Relaxed structures: Ni2Zr3Ge4

Films of Ni2Zr3Ge4 with (010) faces were cut to different thicknesses. Each has the bulk's composition, and bare surfaces. Indices refer to the conventional cell of the ordered crystal (C2/m). The in-plane lattice was held at the bulk's, and all atoms relaxed.

Ni2Zr3Ge4 (C2/m), relaxed in PBEsol:
{"group": "C2/m", "cell": {"a": 9.989, "b": 3.986, "c": 7.694, "beta": 108.79}, "sites": [["Ge", "4i", 0.0839, 0, 0.3974], ["Ge", "4i", 0.2085, 0.5, 0.0766], ["Ni", "4i", 0.1877, 0.5, 0.3655], ["Zr", "2a", 0, 0, 0], ["Zr", "4i", 0.1265, 0.5, 0.6935]]}

The (010) surface of Ni2Zr3Ge4 (C2/m), 4.0 Å film, relaxed in r2SCAN:
18
Lattice="7.7419 0.0075 0 -3.2285 9.5525 0 0 0 14.9928" pbc="T T F"
Ge -0.414 2.207 6.248
Ge 4.927 7.353 6.248
Ni 1.981 1.777 6.411
Ni 2.533 7.783 6.411
Ge 3.493 3.915 6.476
Ge 1.02 5.645 6.476
Zr 4.788 1.43 6.845
Zr -0.275 8.13 6.845
Zr -1.614 4.776 7.059
Zr 0 0 7.934
Zr 1.34 3.354 8.148
Zr 3.174 6.206 8.148
Ge 2.634 0.869 8.517
Ge 1.879 8.691 8.517
Ni 4.147 3.007 8.582
Ni 0.366 6.553 8.582
Ge 6.541 2.577 8.745
Ge -2.028 6.983 8.745

The (010) surface of Ni2Zr3Ge4 (C2/m), 4.0 Å film, relaxed in PBEsol:
18
Lattice="7.694 -0.0002 0 -3.218 9.457 0 0 0 14.9928" pbc="T T F"
Ge -0.409 2.203 6.25
Ge 4.885 7.254 6.25
Ni 1.975 1.726 6.424
Ni 2.501 7.731 6.424
Ge 3.461 3.881 6.455
Ge 1.015 5.576 6.455
Zr 4.748 1.408 6.842
Zr -0.272 8.048 6.842
Zr -1.609 4.728 7.077
Zr 0 0 7.916
Zr 1.337 3.32 8.151
Zr 3.139 6.137 8.151
Ge 2.624 0.847 8.538
Ge 1.852 8.61 8.538
Ni 4.11 3.002 8.569
Ni 0.366 6.455 8.569
Ge 6.494 2.525 8.742
Ge -2.018 6.932 8.742

The (010) surface of Ni2Zr3Ge4 (C2/m), 6.0 Å film, relaxed in r2SCAN:
27
Lattice="7.7419 0.0075 0 -3.2285 9.5525 0 0 0 16.9857" pbc="T T F"
Ge -0.159 2.114 6.326
Ge 3.379 3.894 6.325
Ge 1.134 5.666 6.325
Ge 4.672 7.446 6.326
Zr 4.896 1.358 6.574
Ni 2.178 1.827 6.609
Ni 2.335 7.733 6.609
Zr -0.383 8.202 6.574
Zr -1.614 4.776 6.79
Zr 0 0 8.493
Ge 2.777 0.765 8.493
Ge 6.369 2.665 8.493
Ni 3.999 3.027 8.493
Zr 1.249 3.594 8.493
Zr 3.265 5.966 8.493
Ni 0.515 6.533 8.493
Ge -1.856 6.895 8.493
Ge 1.737 8.795 8.493
Zr -1.614 4.776 10.196
Zr 4.896 1.358 10.412
Ni 2.178 1.827 10.377
Ni 2.335 7.733 10.377
Zr -0.383 8.202 10.412
Ge -0.159 2.114 10.659
Ge 3.379 3.894 10.66
Ge 1.134 5.666 10.66
Ge 4.672 7.446 10.659

The (010) surface of Ni2Zr3Ge4 (C2/m), 6.0 Å film, relaxed in PBEsol:
27
Lattice="7.694 -0.0002 0 -3.218 9.457 0 0 0 16.9857" pbc="T T F"
Ge -0.143 2.104 6.314
Ge 3.362 3.859 6.331
Ge 1.114 5.598 6.331
Ge 4.619 7.353 6.314
Zr 4.876 1.323 6.587
Ni 2.169 1.783 6.594
Ni 2.307 7.673 6.594
Zr -0.4 8.134 6.587
Zr -1.609 4.728 6.809
Zr 0 0 8.493
Ge 2.769 0.761 8.493
Ge 6.342 2.613 8.493
Ni 3.988 3.022 8.493
Zr 1.249 3.552 8.493
Zr 3.227 5.905 8.493
Ni 0.488 6.435 8.493
Ge -1.866 6.843 8.493
Ge 1.707 8.695 8.493
Zr -1.609 4.728 10.176
Zr 4.876 1.323 10.398
Ni 2.169 1.783 10.392
Ni 2.307 7.673 10.392
Zr -0.4 8.134 10.398
Ge -0.143 2.104 10.672
Ge 3.362 3.859 10.655
Ge 1.114 5.598 10.655
Ge 4.619 7.353 10.672

The (010) surface of Ni2Zr3Ge4 (C2/m), 8.0 Å film, relaxed in r2SCAN:
36
Lattice="7.7419 0.0075 0 -3.2285 9.5525 0 0 0 18.9785" pbc="T T F"
Ge -0.215 2.115 6.347
Ge 3.418 3.859 6.335
Ge 1.095 5.701 6.335
Ge 4.728 7.445 6.347
Zr 4.89 1.346 6.596
Ni 2.155 1.831 6.608
Ni 2.358 7.729 6.608
Zr -0.376 8.214 6.596
Zr -1.614 4.776 6.755
Zr 0 0 8.333
Zr 1.208 3.58 8.388
Zr 3.305 5.98 8.388
Ge 2.784 0.764 8.492
Ge 6.248 2.77 8.539
Ni 3.903 2.97 8.514
Ni 0.61 6.59 8.514
Ge -1.735 6.79 8.539
Ge 1.729 8.797 8.492
Ge -0.12 2.014 10.44
Ge 4.634 7.546 10.44
Ni 2.225 1.814 10.465
Ge 3.343 4.02 10.487
Ge 1.17 5.54 10.487
Ni 2.289 7.747 10.465
Zr 4.92 1.204 10.591
Zr -1.614 4.776 10.645
Zr -0.406 8.356 10.591
Zr 0 0 12.224
Ni 3.973 2.953 12.37
Zr 1.238 3.438 12.383
Zr 3.276 6.122 12.383
Ni 0.541 6.607 12.37
Ge 2.71 0.924 12.643
Ge 6.343 2.669 12.631
Ge -1.829 6.891 12.631
Ge 1.804 8.636 12.643

The (010) surface of Ni2Zr3Ge4 (C2/m), 8.0 Å film, relaxed in PBEsol:
36
Lattice="7.694 -0.0002 0 -3.218 9.457 0 0 0 18.9785" pbc="T T F"
Ge 3.389 3.828 6.33
Ge 1.087 5.629 6.33
Ge -0.202 2.095 6.352
Ge 4.678 7.362 6.352
Zr 4.863 1.316 6.606
Ni 2.147 1.792 6.607
Ni 2.329 7.665 6.607
Zr -0.387 8.141 6.606
Zr -1.609 4.728 6.772
Zr 0 0 8.372
Zr 1.199 3.54 8.401
Zr 3.277 5.917 8.401
Ge 2.768 0.753 8.503
Ge 6.211 2.721 8.533
Ni 3.882 2.953 8.501
Ni 0.594 6.504 8.501
Ge -1.735 6.736 8.533
Ge 1.708 8.704 8.503
Ge -0.126 2.008 10.445
Ge 4.602 7.449 10.445
Ni 2.203 1.776 10.478
Ge 3.317 3.976 10.476
Ge 1.159 5.481 10.476
Ni 2.273 7.681 10.478
Zr 4.886 1.189 10.578
Zr -1.609 4.728 10.607
Zr -0.41 8.268 10.578
Zr 0 0 12.207
Ni 3.938 2.936 12.371
Zr 1.222 3.413 12.372
Zr 3.254 6.044 12.372
Ni 0.538 6.52 12.371
Ge 2.696 0.9 12.648
Ge 6.287 2.633 12.627
Ge -1.811 6.824 12.627
Ge 1.78 8.557 12.648
